Relaxed structures: Sr2AuIn3

Films of Sr2AuIn3 with (010) faces were cut to different thicknesses. Each has the bulk's composition, and bare surfaces. Indices refer to the conventional cell of the ordered crystal (Cm). The in-plane lattice was held at the bulk's, and all atoms relaxed.

The (010) surface of Sr2AuIn3 (Cm), 4.9 Å film, relaxed in r2SCAN:
12
Lattice="8.6507 0.0014 0 -0.2044 7.9485 0 0 0 15.4351" pbc="T T F"
In 6.932 1.458 6.306
Sr 4.32 3.941 6.305
In 6.839 6.457 6.343
In 1.008 2.742 6.43
Sr 2.985 7.908 6.559
Au 0.75 5.521 6.993
Au 5.177 1.547 8.442
Sr 7.412 3.935 8.876
In 5.231 6.717 9.005
In 2.616 2.483 9.092
In 2.504 5.431 9.129
Sr -0.108 7.914 9.13

The (010) surface of Sr2AuIn3 (Cm), 4.9 Å film, relaxed in PBEsol:
12
Lattice="8.5418 -0.0051 0 -0.2078 7.8261 0 0 0 15.4351" pbc="T T F"
In 6.856 1.431 6.292
Sr 4.256 3.88 6.325
In 6.743 6.326 6.343
In 0.994 2.711 6.431
Sr 2.929 7.781 6.561
Au 0.747 5.449 7.011
Au 5.122 1.533 8.424
Sr 7.304 3.865 8.874
In 5.161 6.622 9.004
In 2.576 2.415 9.092
In 2.481 5.347 9.143
Sr -0.119 7.796 9.11

The (010) surface of Sr2AuIn3 (Cm), 7.3 Å film, relaxed in r2SCAN:
18
Lattice="8.6507 0.0014 0 -0.2044 7.9485 0 0 0 17.8703" pbc="T T F"
In 6.728 6.475 6.222
In 0.972 2.669 6.321
In 6.749 1.5 6.432
Sr 4.287 3.946 6.408
Sr 3.264 7.942 6.475
Au 0.664 5.534 6.763
Sr 0.086 0.009 8.935
Au 5.329 1.59 8.935
In 2.579 2.375 8.935
Sr 7.628 3.983 8.935
In 2.445 5.426 8.935
In 5.306 6.616 8.935
Au 0.664 5.534 11.107
In 6.749 1.5 11.438
Sr 3.264 7.942 11.395
In 0.972 2.669 11.549
Sr 4.287 3.946 11.463
In 6.728 6.475 11.648

The (010) surface of Sr2AuIn3 (Cm), 7.3 Å film, relaxed in PBEsol:
18
Lattice="8.5418 -0.0051 0 -0.2078 7.8261 0 0 0 17.8703" pbc="T T F"
In 6.666 6.348 6.237
In 6.642 1.474 6.445
In 0.939 2.62 6.353
Sr 4.21 3.893 6.431
Sr 3.185 7.811 6.48
Au 0.698 5.449 6.765
Sr 0.092 0.013 8.935
Au 5.257 1.565 8.935
In 2.547 2.334 8.935
Sr 7.531 3.924 8.935
In 2.434 5.367 8.935
In 5.242 6.514 8.935
Au 0.698 5.449 11.106
In 6.642 1.474 11.425
Sr 4.21 3.893 11.439
Sr 3.185 7.811 11.39
In 0.939 2.62 11.517
In 6.666 6.348 11.633

The (010) surface of Sr2AuIn3 (Cm), 9.7 Å film, relaxed in r2SCAN:
24
Lattice="8.6507 0.0014 0 -0.2044 7.9485 0 0 0 20.3054" pbc="T T F"
In 0.952 2.693 6.204
In 6.716 6.475 6.155
Sr 4.285 3.942 6.422
Sr 3.441 0.017 6.486
In 6.78 1.447 6.522
Au 0.664 5.557 6.728
In 5.295 6.585 8.815
Au 5.262 1.629 8.912
In 2.498 2.415 8.869
Sr 7.718 3.974 8.944
In 2.369 5.453 8.948
Sr -0.11 7.918 8.977
Sr 4.318 3.944 11.328
In 6.796 1.479 11.358
Au 0.834 5.603 11.393
In 6.721 6.39 11.437
Sr 3.291 7.947 11.361
In 1.072 2.61 11.49
Au 5.091 1.584 13.578
Sr 7.664 3.992 13.819
In 2.353 5.421 13.784
Sr -0.143 7.915 13.883
In 5.175 6.668 14.101
In 2.493 2.5 14.151

The (010) surface of Sr2AuIn3 (Cm), 9.7 Å film, relaxed in PBEsol:
24
Lattice="8.5418 -0.0051 0 -0.2078 7.8261 0 0 0 20.3054" pbc="T T F"
In 0.927 2.652 6.232
In 6.67 6.346 6.179
Sr 3.354 0.005 6.502
In 6.684 1.419 6.532
Sr 4.214 3.89 6.465
Au 0.707 5.46 6.737
In 5.212 6.491 8.817
Au 5.189 1.602 8.91
In 2.463 2.368 8.881
Sr 7.61 3.916 8.943
In 2.34 5.382 8.979
Sr -0.114 7.799 8.985
In 6.715 1.466 11.326
Sr 4.261 3.884 11.32
Sr 3.443 0.005 11.362
Au 0.814 5.518 11.396
In 6.63 6.278 11.424
In 1.045 2.58 11.488
Au 5.082 1.544 13.569
Sr 7.521 3.915 13.803
In 2.309 5.335 13.773
Sr -0.161 7.805 13.84
In 2.503 2.435 14.126
In 5.094 6.562 14.073
